Relaxed structures: Sr2CrTaO6

In Sr2CrTaO6, the spins of the Cr atoms were started parallel, alternating in sign from one plane of Cr to the next, or absent. The atoms, the lattice and the sizes of the moments relaxed in each state.

Sr2CrTaO6 (Fm-3m), spins ferromagnetic, unstable to distortion according to a learned potential, relaxed in r2SCAN (VASP):
{"group": "Fm-3m", "cell": {"a": 7.904}, "sites": [["Cr", "4a", 0, 0, 0], ["O", "24e", 0, 0, 0.2498], ["Sr", "8c", 0.25, 0.25, 0.25], ["Ta", "4b", 0, 0, 0.5]]}

Sr2CrTaO6 (Fm-3m), spins ferromagnetic, unstable to distortion according to a learned potential, relaxed in PBEsol (VASP):
{"group": "Fm-3m", "cell": {"a": 7.855}, "sites": [["Cr", "4a", 0, 0, 0], ["O", "24e", 0, 0, 0.2485], ["Sr", "8c", 0.25, 0.25, 0.25], ["Ta", "4b", 0, 0, 0.5]]}

Sr2CrTaO6 (started in Fm-3m), spins alternating (001) planes, relaxed in r2SCAN (VASP):
{"group": "I4/mmm", "cell": {"a": 5.587, "c": 7.898}, "sites": [["Cr", "2a", 0, 0, 0], ["O", "4e", 0, 0, 0.2496], ["O", "8h", 0.2497, 0.2497, 0], ["Sr", "4d", 0, 0.5, 0.25], ["Ta", "2b", 0, 0, 0.5]]}

Sr2CrTaO6 (started in Fm-3m), spins alternating (001) planes, relaxed in PBEsol (VASP):
{"group": "I4/mmm", "cell": {"a": 5.551, "c": 7.842}, "sites": [["Cr", "2a", 0, 0, 0], ["O", "4e", 0, 0, 0.2479], ["O", "8h", 0.2482, 0.2482, 0], ["Sr", "4d", 0, 0.5, 0.25], ["Ta", "2b", 0, 0, 0.5]]}

Sr2CrTaO6 (Fm-3m), spins alternating (111) planes, relaxed in r2SCAN (VASP):
{"group": "Fm-3m", "cell": {"a": 7.901}, "sites": [["Cr", "4a", 0, 0, 0], ["O", "24e", 0, 0, 0.2497], ["Sr", "8c", 0.25, 0.25, 0.25], ["Ta", "4b", 0, 0, 0.5]]}

Sr2CrTaO6 (started in Fm-3m), spins alternating (111) planes, relaxed in PBEsol (VASP):
{"group": "R-3m", "cell": {"a": 5.549, "c": 13.596}, "sites": [["Cr", "3a", 0, 0, 0], ["O", "18h", 0.0026, 0.5013, 0.7495], ["Sr", "6c", 0, 0, 0.2499], ["Ta", "3b", 0, 0, 0.5]]}

Sr2CrTaO6 (Fm-3m), no spin, relaxed in r2SCAN (VASP):
{"group": "Fm-3m", "cell": {"a": 7.851}, "sites": [["Cr", "4a", 0, 0, 0], ["O", "24e", 0, 0, 0.2472], ["Sr", "8c", 0.25, 0.25, 0.25], ["Ta", "4b", 0, 0, 0.5]]}

Sr2CrTaO6 (Fm-3m), no spin, relaxed in PBEsol (VASP):
{"group": "Fm-3m", "cell": {"a": 7.8}, "sites": [["Cr", "4a", 0, 0, 0], ["O", "24e", 0, 0, 0.2456], ["Sr", "8c", 0.25, 0.25, 0.25], ["Ta", "4b", 0, 0, 0.5]]}
